Relaxed structures: RhAs

In RhAs, a fraction x of the Rh atoms was replaced by Co. Every composition used one cell of 8 atoms with 4 of these sites, and the atoms and the lattice relaxed.

RhAs (Pnma), relaxed in vdW-DF3-opt2 (Quantum ESPRESSO):
{"group": "Pnma", "cell": {"a": 5.692, "b": 3.635, "c": 6.111}, "sites": [["As", "4c", 0.1954, 0.25, 0.4134], ["Rh", "4c", 0.0025, 0.25, 0.8062]]}

RhAs (Pnma), relaxed in LDA (VASP):
{"group": "Pnma", "cell": {"a": 5.596, "b": 3.59, "c": 6.012}, "sites": [["As", "4c", 0.1941, 0.25, 0.413], ["Rh", "4c", 0.0032, 0.25, 0.8067]]}

RhAs (Pnma), relaxed in r2SCAN+rVV10 (our DFT code):
{"group": "Pnma", "cell": {"a": 5.658, "b": 3.601, "c": 6.066}, "sites": [["As", "4c", 0.196, 0.25, 0.4142], ["Rh", "4c", 0.0006, 0.25, 0.8049]]}

RhAs (Pnma), relaxed in HSE06 (our DFT code):
{"group": "Pnma", "cell": {"a": 5.643, "b": 3.595, "c": 6.022}, "sites": [["As", "4c", 0.1941, 0.25, 0.4132], ["Rh", "4c", 0.0026, 0.75, 0.1942]]}

RhAs (Pnma), relaxed in HISS+SOC (our DFT code):
{"group": "Pnma", "cell": {"a": 5.651, "b": 3.573, "c": 5.987}, "sites": [["As", "4c", 0.1941, 0.25, 0.4141], ["Rh", "4c", 0.0039, 0.75, 0.1956]]}

RhAs (Pnma), relaxed in optB88-vdW (SIESTA):
{"group": "Pnma", "cell": {"a": 5.776, "b": 3.676, "c": 6.189}, "sites": [["As", "4c", 0.1978, 0.25, 0.4133], ["Rh", "4c", 0.003, 0.25, 0.8056]]}

CoRh3As4 (Pm), relaxed in PBEsol (our DFT code):
{"group": "Pm", "cell": {"a": 5.535, "b": 3.558, "c": 5.978, "beta": 90.04}, "sites": [["As", "1a", 0.3151, 0, 0.0979], ["As", "1a", 0.7923, 0, 0.4049], ["As", "1b", 0.1978, 0.5, 0.5783], ["As", "1b", 0.6881, 0.5, 0.9204], ["Co", "1b", 0.5027, 0.5, 0.3042], ["Rh", "1a", 0.0012, 0, 0.807], ["Rh", "1a", 0.4978, 0, 0.6911], ["Rh", "1b", 0.0051, 0.5, 0.1962]]}

CoRh3As4 (Pm), relaxed in r2SCAN+rVV10 (our DFT code):
{"group": "Pm", "cell": {"a": 5.569, "b": 3.558, "c": 6.002, "beta": 90.04}, "sites": [["As", "1a", 0.3128, 0, 0.0967], ["As", "1a", 0.7902, 0, 0.4062], ["As", "1b", 0.2003, 0.5, 0.5774], ["As", "1b", 0.6896, 0.5, 0.9216], ["Co", "1b", 0.5007, 0.5, 0.3019], ["Rh", "1a", 0.0032, 0, 0.805], ["Rh", "1a", 0.4999, 0, 0.693], ["Rh", "1b", 0.0031, 0.5, 0.1983]]}

CoRh3As4 (Pm), relaxed in optB88-vdW (SIESTA):
{"group": "Pm", "cell": {"a": 5.686, "b": 3.626, "c": 6.126, "beta": 90.05}, "sites": [["As", "1a", 0.202, 0, 0.4223], ["As", "1a", 0.6931, 0, 0.0802], ["As", "1b", 0.311, 0.5, 0.9026], ["As", "1b", 0.7871, 0.5, 0.5954], ["Co", "1a", 0.5022, 0, 0.6966], ["Rh", "1a", 0.0052, 0, 0.8022], ["Rh", "1b", 0.0017, 0.5, 0.1942], ["Rh", "1b", 0.4977, 0.5, 0.3065]]}

CoRhAs2 (Pmn21), relaxed in vdW-DF3-opt2 (Quantum ESPRESSO):
{"group": "Pmn2_1", "cell": {"a": 3.554, "b": 5.515, "c": 5.982}, "sites": [["As", "2a", 0, 0.4382, 0.0891], ["As", "2a", 0, 0.9564, 0.4095], ["Co", "2a", 0, 0.7483, 0.806], ["Rh", "2a", 0, 0.2554, 0.6953]]}

CoRhAs2 (Pmn21), relaxed in LDA (VASP):
{"group": "Pmn2_1", "cell": {"a": 3.503, "b": 5.42, "c": 5.886}, "sites": [["As", "2a", 0, 0.4365, 0.0896], ["As", "2a", 0, 0.9555, 0.4092], ["Co", "2a", 0, 0.7494, 0.8066], ["Rh", "2a", 0, 0.2563, 0.6946]]}

CoRhAs2 (Pmn21), relaxed in r2SCAN+rVV10 (our DFT code):
{"group": "Pmn2_1", "cell": {"a": 3.526, "b": 5.474, "c": 5.94}, "sites": [["As", "2a", 0, 0.4393, 0.0882], ["As", "2a", 0, 0.9545, 0.4118], ["Co", "2a", 0, 0.7477, 0.8037], ["Rh", "2a", 0, 0.2534, 0.6964]]}

CoRhAs2 (Pmn21), relaxed in HISS+SOC (our DFT code):
{"group": "Pmn2_1", "cell": {"a": 3.476, "b": 5.563, "c": 5.798}, "sites": [["As", "2a", 0, 0.44, 0.0885], ["As", "2a", 0, 0.9468, 0.4181], ["Co", "2a", 0, 0.7479, 0.7963], ["Rh", "2a", 0, 0.2519, 0.6972]]}

CoRhAs2 (Pmn21), relaxed in optB88-vdW (SIESTA):
{"group": "Pmn2_1", "cell": {"a": 3.584, "b": 5.583, "c": 6.091}, "sites": [["As", "2a", 0, 0.4405, 0.0882], ["As", "2a", 0, 0.9631, 0.4073], ["Co", "2a", 0, 0.7463, 0.8066], ["Rh", "2a", 0, 0.2546, 0.6979]]}

Co3RhAs4 (Pm), relaxed in PBEsol (our DFT code):
{"group": "Pm", "cell": {"a": 5.345, "b": 3.467, "c": 5.825, "beta": 90.27}, "sites": [["As", "1a", 0.318, 0, 0.082], ["As", "1a", 0.7913, 0, 0.4227], ["As", "1b", 0.2022, 0.5, 0.5946], ["As", "1b", 0.6952, 0.5, 0.8979], ["Co", "1a", 0.4938, 0, 0.698], ["Co", "1a", 0.9996, 0, 0.8012], ["Co", "1b", 0.4993, 0.5, 0.3103], ["Rh", "1b", 0.0007, 0.5, 0.1934]]}

Co3RhAs4 (Pm), relaxed in r2SCAN+rVV10 (our DFT code):
{"group": "Pm", "cell": {"a": 5.366, "b": 3.471, "c": 5.855, "beta": 90.25}, "sites": [["As", "1a", 0.3157, 0, 0.0808], ["As", "1a", 0.7897, 0, 0.424], ["As", "1b", 0.2047, 0.5, 0.5931], ["As", "1b", 0.6964, 0.5, 0.8999], ["Co", "1a", 0.0015, 0, 0.7983], ["Co", "1a", 0.4962, 0, 0.7003], ["Co", "1b", 0.4974, 0.5, 0.3079], ["Rh", "1b", 0.9984, 0.5, 0.1956]]}

Co3RhAs4 (Pm), relaxed in optB88-vdW (SIESTA):
{"group": "Pm", "cell": {"a": 5.469, "b": 3.531, "c": 5.988, "beta": 90.3}, "sites": [["As", "1a", 0.3139, 0, 0.0811], ["As", "1a", 0.7854, 0, 0.4225], ["As", "1b", 0.2067, 0.5, 0.5935], ["As", "1b", 0.7015, 0.5, 0.8972], ["Co", "1a", 0.0005, 0, 0.7998], ["Co", "1a", 0.4939, 0, 0.7011], ["Co", "1b", 0.4981, 0.5, 0.3089], ["Rh", "1b", 0, 0.5, 0.196]]}

CoAs (Pnma), relaxed in r2SCAN (our DFT code):
{"group": "Pnma", "cell": {"a": 5.269, "b": 3.441, "c": 5.782}, "sites": [["As", "4c", 0.2007, 0.25, 0.4129], ["Co", "4c", 0.001, 0.75, 0.199]]}

CoAs (Pnma), relaxed in LDA (VASP):
{"group": "Pnma", "cell": {"a": 5.21, "b": 3.402, "c": 5.692}, "sites": [["As", "4c", 0.1992, 0.25, 0.4111], ["Co", "4c", 0.0022, 0.25, 0.8038]]}

CoAs (Pnma), relaxed in r2SCAN+rVV10 (our DFT code):
{"group": "Pnma", "cell": {"a": 5.253, "b": 3.431, "c": 5.76}, "sites": [["As", "4c", 0.2001, 0.25, 0.4127], ["Co", "4c", 0.0003, 0.75, 0.1985]]}

CoAs (Pnma), relaxed in HSE06 (our DFT code):
{"group": "Pnma", "cell": {"a": 5.305, "b": 3.402, "c": 5.667}, "sites": [["As", "4c", 0.1978, 0.25, 0.4128], ["Co", "4c", 0.0019, 0.75, 0.1976]]}

CoAs (Pnma), relaxed in HISS+SOC (our DFT code):
{"group": "Pnma", "cell": {"a": 5.327, "b": 3.376, "c": 5.622}, "sites": [["As", "4c", 0.1985, 0.25, 0.4146], ["Co", "4c", 0.001, 0.75, 0.2018]]}

CoAs (Pnma), relaxed in optB88-vdW (SIESTA):
{"group": "Pnma", "cell": {"a": 5.348, "b": 3.496, "c": 5.879}, "sites": [["As", "4c", 0.2035, 0.25, 0.4121], ["Co", "4c", 0.0017, 0.25, 0.8005]]}
